Tetragonal Ca3Pd2Au from first principles

The starting structure is a calculated one from the Alexandria database (agm003438444).

The geometry is from r2SCAN (our DFT code, 500 eV cutoff) under symmetry constraints. Single-point runs followed with the hybrid HSE12 (our DFT code). Values from PBEsol (our DFT code) and the machine-learned potential PET-MAD-S 1.6 follow a separate relaxation.

Computing times, on virtual CPUs of a shared AMD EPYC server
Method | k-points | One run
r2SCAN (our DFT code) | 11×11×4 | 54 s on 1 CPU
r2SCAN (VASP) | 11×11×4 | not given
PBEsol (our DFT code) | 11×11×4 | 32 s on 1 CPU
SCAN+rVV10 (VASP) | 11×11×4 | not given
r2SCAN+SOC (our DFT code) | 11×11×4 | 52 s on 2 CPUs
HSE06 (our DFT code) | 10×10×4 | 36 s on 8 CPUs
HSE12 (our DFT code) | 10×10×4 | 38 s on 8 CPUs
PET-MAD-S 1.6 | n/a | under 1 s on 1 CPU
One run is the wall time to compute the 6-atom cell from scratch, at fixed geometry with those k-points, plus any analysis of its bands, orbitals and charges, which differs between methods.

HSE12 tends to make a metal's bands too wide and its moments too large, so a GGA is often nearer to measurement. HSE12 is a refit of the screened hybrid HSE06, with more exact exchange. The density of states is a broadened average over interpolated bands, and can be 20% or more from the value at the Fermi level itself.

The crystal is tetragonal (P4/mmm). Its primitive cell in POSCAR format:
Ca3Pd2Au
1.0
3.5331 0 0
0 3.5331 0
0 0 10.6563
Ca Pd Au
3 2 1
Direct
0 0 0
0 0 0.3249
0 0 0.6751
0.5 0.5 0.1628
0.5 0.5 0.8372
0.5 0.5 0.5

Property | r2SCAN | PBEsol | PET-MAD-S 1.6 | HSE12
Formation energy (eV/atom) | −0.725 | −0.666 | −0.734 | n/a
Volume per atom (Å³) | 22.17 | 21.49 | 22.17 | n/a
Bulk modulus (GPa) | n/a | 61 | 59 | n/a
Density of states at E_F (states/eV per atom) | 0.39 | 0.41 | n/a | 0.31
Highest phonon at Γ (cm⁻¹) | n/a | 232 | 225 | n/a

It has no band gap in r2SCAN. It has none in HSE06 or HSE12 either. With 15×15×5 k-points in place of 11×11×4, r2SCAN gives a density of states at E_F of 0.35 states/eV per atom.

At 0 K, PBEsol finds no imaginary vibration at the zone centre.